Relaxed structures: In3Al3N5P

Biaxial strain was applied to In3Al3N5P in the (0001) plane. Positive strain is tensile. Indices refer to the conventional cell of the ordered crystal (P3m1). The atoms and the rest of the lattice relaxed, so that the only stress is the imposed one.

In3Al3N5P (P3m1), relaxed in r2SCAN (VASP):
{"group": "P3m1", "cell": {"a": 3.381, "c": 17.161}, "sites": [["Al", "1a", 0, 0, 0.1956], ["Al", "1c", "2/3", "1/3", 0.3354], ["Al", "1c", "2/3", "1/3", 0.6491], ["In", "1a", 0, 0, 0.491], ["In", "1a", 0, 0, 0.8054], ["In", "1c", "2/3", "1/3", 0.0377], ["N", "1a", 0, 0, 0.3047], ["N", "1a", 0, 0, 0.6192], ["N", "1c", "2/3", "1/3", 0.1655], ["N", "1c", "2/3", "1/3", 0.444], ["N", "1c", "2/3", "1/3", 0.7582], ["P", "1a", 0, 0, 0.9542]]}

In3Al3N5P (P3m1), relaxed in PBEsol (VASP):
{"group": "P3m1", "cell": {"a": 3.335, "c": 17.475}, "sites": [["Al", "1a", 0, 0, 0.1986], ["Al", "1c", "2/3", "1/3", 0.3368], ["Al", "1c", "2/3", "1/3", 0.6466], ["In", "1a", 0, 0, 0.4915], ["In", "1a", 0, 0, 0.8025], ["In", "1c", "2/3", "1/3", 0.0424], ["N", "1a", 0, 0, 0.3062], ["N", "1a", 0, 0, 0.6169], ["N", "1c", "2/3", "1/3", 0.1689], ["N", "1c", "2/3", "1/3", 0.4438], ["N", "1c", "2/3", "1/3", 0.7542], ["P", "1a", 0, 0, 0.9515]]}

In3Al3N5P (P3m1), +0.8% biaxial strain in the (0001) plane, relaxed in r2SCAN (VASP):
{"group": "P3m1", "cell": {"a": 3.408, "c": 17.058}, "sites": [["Al", "1a", 0, 0, 0.1952], ["Al", "1c", "2/3", "1/3", 0.3351], ["Al", "1c", "2/3", "1/3", 0.6492], ["In", "1a", 0, 0, 0.4906], ["In", "1a", 0, 0, 0.8052], ["In", "1c", "2/3", "1/3", 0.0369], ["N", "1a", 0, 0, 0.3048], ["N", "1a", 0, 0, 0.6196], ["N", "1c", "2/3", "1/3", 0.1653], ["N", "1c", "2/3", "1/3", 0.4444], ["N", "1c", "2/3", "1/3", 0.759], ["P", "1a", 0, 0, 0.9547]]}

In3Al3N5P (P3m1), +0.8% biaxial strain in the (0001) plane, relaxed in PBEsol (VASP):
{"group": "P3m1", "cell": {"a": 3.362, "c": 17.315}, "sites": [["Al", "1a", 0, 0, 0.1972], ["Al", "1c", "2/3", "1/3", 0.3361], ["Al", "1c", "2/3", "1/3", 0.6473], ["In", "1a", 0, 0, 0.4912], ["In", "1a", 0, 0, 0.8033], ["In", "1c", "2/3", "1/3", 0.0407], ["N", "1a", 0, 0, 0.3057], ["N", "1a", 0, 0, 0.6179], ["N", "1c", "2/3", "1/3", 0.1676], ["N", "1c", "2/3", "1/3", 0.4443], ["N", "1c", "2/3", "1/3", 0.756], ["P", "1a", 0, 0, 0.9527]]}

In3Al3N5P (P3m1), +1.6% biaxial strain in the (0001) plane, relaxed in r2SCAN (VASP):
{"group": "P3m1", "cell": {"a": 3.435, "c": 16.971}, "sites": [["Al", "1a", 0, 0, 0.1951], ["Al", "1c", "2/3", "1/3", 0.3349], ["Al", "1c", "2/3", "1/3", 0.649], ["In", "1a", 0, 0, 0.49], ["In", "1a", 0, 0, 0.8045], ["In", "1c", "2/3", "1/3", 0.0365], ["N", "1a", 0, 0, 0.3051], ["N", "1a", 0, 0, 0.6199], ["N", "1c", "2/3", "1/3", 0.1656], ["N", "1c", "2/3", "1/3", 0.4449], ["N", "1c", "2/3", "1/3", 0.7595], ["P", "1a", 0, 0, 0.955]]}

In3Al3N5P (P3m1), +1.6% biaxial strain in the (0001) plane, relaxed in PBEsol (VASP):
{"group": "P3m1", "cell": {"a": 3.389, "c": 17.158}, "sites": [["Al", "1a", 0, 0, 0.1959], ["Al", "1c", "2/3", "1/3", 0.3354], ["Al", "1c", "2/3", "1/3", 0.648], ["In", "1a", 0, 0, 0.4909], ["In", "1a", 0, 0, 0.804], ["In", "1c", "2/3", "1/3", 0.039], ["N", "1a", 0, 0, 0.3054], ["N", "1a", 0, 0, 0.6188], ["N", "1c", "2/3", "1/3", 0.1665], ["N", "1c", "2/3", "1/3", 0.4447], ["N", "1c", "2/3", "1/3", 0.7578], ["P", "1a", 0, 0, 0.9537]]}

In3Al3N5P (P3m1), +2.4% biaxial strain in the (0001) plane, relaxed in r2SCAN (VASP):
{"group": "P3m1", "cell": {"a": 3.462, "c": 16.875}, "sites": [["Al", "1a", 0, 0, 0.1949], ["Al", "1c", "2/3", "1/3", 0.3347], ["Al", "1c", "2/3", "1/3", 0.6489], ["In", "1a", 0, 0, 0.4895], ["In", "1a", 0, 0, 0.8039], ["In", "1c", "2/3", "1/3", 0.036], ["N", "1a", 0, 0, 0.3054], ["N", "1a", 0, 0, 0.6201], ["N", "1c", "2/3", "1/3", 0.1658], ["N", "1c", "2/3", "1/3", 0.4453], ["N", "1c", "2/3", "1/3", 0.76], ["P", "1a", 0, 0, 0.9554]]}

In3Al3N5P (P3m1), +2.4% biaxial strain in the (0001) plane, relaxed in PBEsol (VASP):
{"group": "P3m1", "cell": {"a": 3.416, "c": 17.022}, "sites": [["Al", "1a", 0, 0, 0.195], ["Al", "1c", "2/3", "1/3", 0.3349], ["Al", "1c", "2/3", "1/3", 0.6484], ["In", "1a", 0, 0, 0.4905], ["In", "1a", 0, 0, 0.8043], ["In", "1c", "2/3", "1/3", 0.0377], ["N", "1a", 0, 0, 0.3053], ["N", "1a", 0, 0, 0.6196], ["N", "1c", "2/3", "1/3", 0.1659], ["N", "1c", "2/3", "1/3", 0.4451], ["N", "1c", "2/3", "1/3", 0.7591], ["P", "1a", 0, 0, 0.9543]]}

In3Al3N5P (P3m1), +2.4% biaxial strain in the (0001) plane, other dimensions held, relaxed in r2SCAN (VASP):
{"group": "P3m1", "cell": {"a": 3.462, "c": 17.163}, "sites": [["Al", "1a", 0, 0, 0.1954], ["Al", "1c", "2/3", "1/3", 0.3354], ["Al", "1c", "2/3", "1/3", 0.6493], ["In", "1a", 0, 0, 0.49], ["In", "1a", 0, 0, 0.8042], ["In", "1c", "2/3", "1/3", 0.0364], ["N", "1a", 0, 0, 0.3049], ["N", "1a", 0, 0, 0.6196], ["N", "1c", "2/3", "1/3", 0.1652], ["N", "1c", "2/3", "1/3", 0.4448], ["N", "1c", "2/3", "1/3", 0.7593], ["P", "1a", 0, 0, 0.9555]]}

In3Al3N5P (P3m1), +2.4% biaxial strain in the (0001) plane, other dimensions held, relaxed in PBEsol (VASP):
{"group": "P3m1", "cell": {"a": 3.416, "c": 17.481}, "sites": [["Al", "1a", 0, 0, 0.1971], ["Al", "1c", "2/3", "1/3", 0.3363], ["Al", "1c", "2/3", "1/3", 0.6475], ["In", "1a", 0, 0, 0.4907], ["In", "1a", 0, 0, 0.8025], ["In", "1c", "2/3", "1/3", 0.0402], ["N", "1a", 0, 0, 0.3056], ["N", "1a", 0, 0, 0.6178], ["N", "1c", "2/3", "1/3", 0.1671], ["N", "1c", "2/3", "1/3", 0.4445], ["N", "1c", "2/3", "1/3", 0.7564], ["P", "1a", 0, 0, 0.9544]]}
